Relaxed structures: Co2GeSi

In Co2GeSi, every Co atom was replaced by Ni, Ir or Pt. Each began in the structure of Co2GeSi, and the atoms and the lattice relaxed within its symmetry.

Pt2GeSi (P21), held on the lattice of Co2GeSi, relaxed in PBE (VASP):
{"group": "P2_1", "cell": {"a": 4.528, "b": 4.531, "c": 4.544, "beta": 90.64}, "sites": [["Ge", "2a", 0.3512, 0.1564, 0.9148], ["Pt", "2a", 0.1551, 0.6717, 0.9147], ["Pt", "2a", 0.3202, 0.3332, 0.4309], ["Si", "2a", 0.1648, 0.8387, 0.4077]]}
